Computed properties of LaGaOTe2 (Pca21)

LaGaOTe2 was modelled from LaGaOSe2 (Pca21) by replacing Se by Te.

Structure relaxed by HSE06 in a DFT program. Relaxed separately: r2SCAN and the machine-learned potential SevenNet-l3i5.

Computing times, on virtual CPUs of a shared Intel Xeon server
Method | k-points | One run
HSE06 | 6×3×6 | 4.4 min on 16 CPUs
r2SCAN | 6×3×6 | 5.5 min on 8 CPUs
r2SCAN+D3(BJ)-ATM | 6×3×6 | 7 min on 2 CPUs
Hartree-Fock | 3×2×3 | 8.3 min on 4 CPUs
SevenNet-l3i5 | n/a | 2.1 s on 1 CPU
One run is the wall time to compute the 20-atom cell from scratch, at fixed geometry with those k-points, plus any analysis of its bands, orbitals and charges, which differs between methods.

Spin-orbit coupling is left out of the properties listed below, though the crystal holds Te.

Property | Method and value
Band gap (eV) | HSE06 gives 1.33, r2SCAN gives 0.94
Formation energy (eV/atom) | HSE06 gives −1.729, r2SCAN gives −1.782, SevenNet-l3i5 gives −1.592
Volume per atom (Å³) | HSE06 gives 25.37, r2SCAN gives 25.59, SevenNet-l3i5 gives 26.16
Bulk modulus (GPa) | SevenNet-l3i5 gives 39

In HSE06 the gap is direct. Hartree-Fock typically makes a semiconductor's gap 5.9 eV too wide. Hartree-Fock in a DFT program disagrees on the band gap, giving 6.48 eV. PBEsol in a DFT program disagrees on the band gap, giving 0.40 eV.

At 0 K, SevenNet-l3i5 finds no imaginary vibration in a supercell of 80 atoms.

The crystal is orthorhombic (Pca21). Its primitive cell in extended XYZ format, in Å:
20
Lattice="6.1289 0 0 0 13.458 0 0 0 6.1505" pbc="T T T"
O 1.536 13.436 4.603
O 4.593 0.022 1.527
O 1.528 13.436 1.527
O 4.601 0.022 4.603
Ga 0.476 5.312 2.47
Ga 5.653 8.146 5.545
Ga 2.589 5.312 5.545
Ga 3.54 8.146 2.47
Te 0.022 10.571 0.023
Te 6.107 2.887 3.099
Te 3.043 10.571 3.099
Te 3.086 2.887 0.023
Te 0.002 5.575 6.041
Te 6.127 7.883 2.966
Te 3.063 5.575 2.966
Te 3.066 7.883 6.041
La 0.021 1.11 0.018
La 6.107 12.348 3.093
La 3.043 1.11 3.093
La 3.086 12.348 0.018